Relaxed structures: ZnO

In ZnO, one Zn atom in 16 was replaced by Fe, Ag or Cd. All runs used one cell of 32 atoms, in which the atoms and the lattice relaxed.

ZnO (Fm-3m), relaxed in r2SCAN+rVV10:
{"group": "Fm-3m", "cell": {"a": 4.254}, "sites": [["O", "4b", 0, 0, 0.5], ["Zn", "4a", 0, 0, 0]]}

Fe substituting for Zn in ZnO (Fm-3m), 1 in 16, spin-polarized, relaxed in r2SCAN (doubtful: the run may have ended in a false, metastable or unconverged electronic or spin state):
{"group": "Im-3m", "cell": {"a": 8.554}, "sites": [["Fe", "2a", 0, 0, 0], ["O", "8c", 0.25, 0.25, 0.25], ["O", "12d", 0, 0.25, 0.5], ["O", "12e", 0, 0, 0.2479], ["Zn", "6b", 0, 0, 0.5], ["Zn", "24h", 0, 0.2507, 0.2507]]}

Fe substituting for Zn in ZnO (Fm-3m), 1 in 16, spin-polarized, relaxed in PBEsol (doubtful: the run may have ended in a false, metastable or unconverged electronic or spin state):
{"group": "Im-3m", "cell": {"a": 8.546}, "sites": [["Fe", "2a", 0, 0, 0], ["O", "8c", 0.25, 0.25, 0.25], ["O", "12d", 0, 0.25, 0.5], ["O", "12e", 0, 0, 0.2474], ["Zn", "6b", 0, 0, 0.5], ["Zn", "24h", 0, 0.2505, 0.2505]]}

Fe substituting for Zn in ZnO (Fm-3m), 1 in 16, spin-polarized, relaxed in r2SCAN+rVV10 (doubtful: the run may have ended in a false, metastable or unconverged electronic or spin state):
{"group": "Im-3m", "cell": {"a": 8.527}, "sites": [["Fe", "2a", 0, 0, 0], ["O", "8c", 0.25, 0.25, 0.25], ["O", "12d", 0, 0.25, 0.5], ["O", "12e", 0, 0, 0.248], ["Zn", "6b", 0, 0, 0.5], ["Zn", "24h", 0, 0.2506, 0.2506]]}

Ag substituting for Zn in ZnO (Fm-3m), 1 in 16, spin-polarized, relaxed in r2SCAN:
{"group": "Im-3m", "cell": {"a": 8.59}, "sites": [["Ag", "2a", 0, 0, 0], ["O", "8c", 0.25, 0.25, 0.25], ["O", "12d", 0, 0.25, 0.5], ["O", "12e", 0, 0, 0.2659], ["Zn", "6b", 0, 0, 0.5], ["Zn", "24h", 0, 0.2514, 0.2514]]}

Ag substituting for Zn in ZnO (Fm-3m), 1 in 16, spin-polarized, relaxed in PBEsol (doubtful):
{"group": "Im-3m", "cell": {"a": 8.581}, "sites": [["Ag", "2a", 0, 0, 0], ["O", "8c", 0.25, 0.25, 0.25], ["O", "12d", 0, 0.25, 0.5], ["O", "12e", 0, 0, 0.2662], ["Zn", "6b", 0, 0, 0.5], ["Zn", "24h", 0, 0.2512, 0.2512]]}

Ag substituting for Zn in ZnO (Fm-3m), 1 in 16, spin-polarized, relaxed in r2SCAN+rVV10:
{"group": "Im-3m", "cell": {"a": 8.562}, "sites": [["Ag", "2a", 0, 0, 0], ["O", "8c", 0.25, 0.25, 0.25], ["O", "12d", 0, 0.25, 0.5], ["O", "12e", 0, 0, 0.2658], ["Zn", "6b", 0, 0, 0.5], ["Zn", "24h", 0, 0.2513, 0.2513]]}

Cd substituting for Zn in ZnO (Fm-3m), 1 in 16, relaxed in r2SCAN:
{"group": "Im-3m", "cell": {"a": 8.599}, "sites": [["Cd", "2a", 0, 0, 0], ["O", "8c", 0.25, 0.25, 0.25], ["O", "12d", 0, 0.25, 0.5], ["O", "12e", 0, 0, 0.2623], ["Zn", "6b", 0, 0, 0.5], ["Zn", "24h", 0, 0.2525, 0.2525]]}

Cd substituting for Zn in ZnO (Fm-3m), 1 in 16, relaxed in PBEsol:
{"group": "Im-3m", "cell": {"a": 8.592}, "sites": [["Cd", "2a", 0, 0, 0], ["O", "8c", 0.25, 0.25, 0.25], ["O", "12d", 0, 0.25, 0.5], ["O", "12e", 0, 0, 0.2623], ["Zn", "6b", 0, 0, 0.5], ["Zn", "24h", 0, 0.2524, 0.2524]]}

Cd substituting for Zn in ZnO (Fm-3m), 1 in 16, relaxed in r2SCAN+rVV10:
{"group": "Im-3m", "cell": {"a": 8.572}, "sites": [["Cd", "2a", 0, 0, 0], ["O", "8c", 0.25, 0.25, 0.25], ["O", "12d", 0, 0.25, 0.5], ["O", "12e", 0, 0, 0.2623], ["Zn", "6b", 0, 0, 0.5], ["Zn", "24h", 0, 0.2524, 0.2524]]}
